Relaxed structures: Pb2SSe

Films of Pb2SSe with (100) faces were cut to different thicknesses. Each has the bulk's composition, and bare surfaces. Indices refer to the conventional cell of the ordered crystal (P4/nmm). On the cubic axes of the simpler crystal in which S and Se aren't told apart, (100) is of the type {110}. The in-plane lattice was held at the bulk's, and all atoms relaxed.

The (100) surface of Pb2SSe (P4/nmm), 4.2 Å film, relaxed in r2SCAN (VASP):
8
Lattice="4.2967 0 0 0 12.1791 0 0 0 15.1226" pbc="T T F"
Pb 3.222 7.51 6.466
Pb 3.222 1.617 6.631
Se 3.222 10.638 6.667
S 3.222 4.593 6.983
S 1.074 7.586 8.14
Se 1.074 1.542 8.455
Pb 1.074 10.562 8.492
Pb 1.074 4.669 8.656

The (100) surface of Pb2SSe (P4/nmm), 4.2 Å film, relaxed in PBEsol (VASP):
8
Lattice="4.2448 0 0 0 12.0333 0 0 0 15.1226" pbc="T T F"
Pb 3.184 7.428 6.492
Se 3.184 10.516 6.63
Pb 3.184 1.59 6.658
S 3.184 4.534 6.952
S 1.061 7.5 8.17
Se 1.061 1.518 8.493
Pb 1.061 10.443 8.465
Pb 1.061 4.605 8.63

The (100) surface of Pb2SSe (P4/nmm), 8.5 Å film, relaxed in r2SCAN (VASP):
16
Lattice="4.2967 0 0 0 12.1791 0 0 0 19.3678" pbc="T T F"
Pb 3.222 1.832 6.438
Pb 3.222 7.747 6.412
Se 3.222 11.104 6.52
S 3.222 5.035 6.911
S 1.074 8.052 8.095
Se 1.074 1.987 8.292
Pb 1.074 10.863 8.389
Pb 1.074 4.893 8.628
Pb 3.222 7.286 10.74
Pb 3.222 1.316 10.979
Se 3.222 10.192 11.076
S 3.222 4.127 11.273
S 1.074 7.144 12.456
Se 1.074 1.075 12.847
Pb 1.074 10.347 12.93
Pb 1.074 4.432 12.956

The (100) surface of Pb2SSe (P4/nmm), 8.5 Å film, relaxed in PBEsol (VASP):
16
Lattice="4.2448 0 0 0 12.0333 0 0 0 19.3678" pbc="T T F"
Pb 3.184 7.434 6.499
Se 3.184 10.621 6.454
Pb 3.184 1.591 6.561
S 3.184 4.617 6.863
S 1.061 7.597 8.209
Pb 1.061 10.517 8.341
Se 1.061 1.594 8.433
Pb 1.061 4.617 8.597
Pb 3.184 7.416 10.77
Se 3.184 10.439 10.935
Pb 3.184 1.516 11.027
S 3.184 4.436 11.159
S 1.061 7.416 12.505
Pb 1.061 10.442 12.807
Se 1.061 1.412 12.914
Pb 1.061 4.6 12.869

The (100) surface of Pb2SSe (P4/nmm), 8.5 Å film, relaxed in LAK (VASP):
16
Lattice="4.3798 0 0 0 12.4026 0 0 0 19.3678" pbc="T T F"
Pb 3.285 7.644 6.323
Pb 3.285 1.641 6.364
Se 3.285 11.11 6.378
S 3.285 4.925 6.816
S 1.095 7.981 8.013
Se 1.095 1.806 8.239
Pb 1.095 10.858 8.249
Pb 1.095 4.784 8.531
Pb 3.285 7.618 10.837
Pb 3.285 1.544 11.119
Se 3.285 10.597 11.129
S 3.285 4.421 11.355
S 1.095 7.478 12.552
Se 1.095 1.292 12.99
Pb 1.095 4.759 13.045
Pb 1.095 10.762 13.004
